Relaxed structures: C3HClS3

In C3HClS3, every S atom was replaced by O or Te. Each began in the structure of C3HClS3, and the atoms and the lattice relaxed within its symmetry.

C3HClS3 (P21/c), relaxed in r2SCAN+D3(BJ):
{"group": "P2_1/c", "cell": {"a": 3.988, "b": 10.607, "c": 13.528, "beta": 95.3}, "sites": [["C", "4e", 0.2996, 0.1397, 0.8672], ["C", "4e", 0.378, 0.7038, 0.0119], ["C", "4e", 0.3837, 0.6479, 0.1013], ["Cl", "4e", 0.193, 0.6416, 0.9032], ["H", "4e", 0.273, 0.5576, 0.1159], ["S", "4e", 0.0934, 0.0172, 0.8166], ["S", "4e", 0.4167, 0.2303, 0.301], ["S", "4e", 0.4264, 0.1506, 0.9931]]}

C3HClS3 (P21/c), relaxed in rVV10:
{"group": "P2_1/c", "cell": {"a": 4.001, "b": 10.518, "c": 13.436, "beta": 95.22}, "sites": [["C", "4e", 0.2965, 0.1392, 0.8686], ["C", "4e", 0.3762, 0.7026, 0.0088], ["C", "4e", 0.3823, 0.6457, 0.0991], ["Cl", "4e", 0.1879, 0.6395, 0.8982], ["H", "4e", 0.2705, 0.5543, 0.1141], ["S", "4e", 0.0898, 0.0143, 0.8174], ["S", "4e", 0.4152, 0.2287, 0.3012], ["S", "4e", 0.4243, 0.1496, 0.9967]]}

C3HClO3 (P21/c), relaxed in rVV10:
{"group": "P2_1/c", "cell": {"a": 3.687, "b": 9.359, "c": 12.192, "beta": 98.78}, "sites": [["C", "4e", 0.2397, 0.0971, 0.8556], ["C", "4e", 0.4343, 0.7305, 0.0502], ["C", "4e", 0.4478, 0.7004, 0.1582], ["Cl", "4e", 0.236, 0.6482, 0.9331], ["H", "4e", 0.3354, 0.6168, 0.2044], ["O", "4e", 0.0536, 0.508, 0.3317], ["O", "4e", 0.3491, 0.1916, 0.7811], ["O", "4e", 0.3742, 0.1427, 0.9616]]}

C3HClTe3 (P21/c), relaxed in rVV10:
{"group": "P2_1/c", "cell": {"a": 4.36, "b": 11.348, "c": 14.951, "beta": 95.15}, "sites": [["C", "4e", 0.3074, 0.1416, 0.8758], ["C", "4e", 0.3397, 0.6345, 0.0792], ["C", "4e", 0.3476, 0.6885, 0.9995], ["Cl", "4e", 0.1812, 0.6262, 0.8985], ["H", "4e", 0.2318, 0.5489, 0.0873], ["Te", "4e", 0.0847, 0.5006, 0.3122], ["Te", "4e", 0.4258, 0.1469, 0.0144], ["Te", "4e", 0.4656, 0.2172, 0.3028]]}
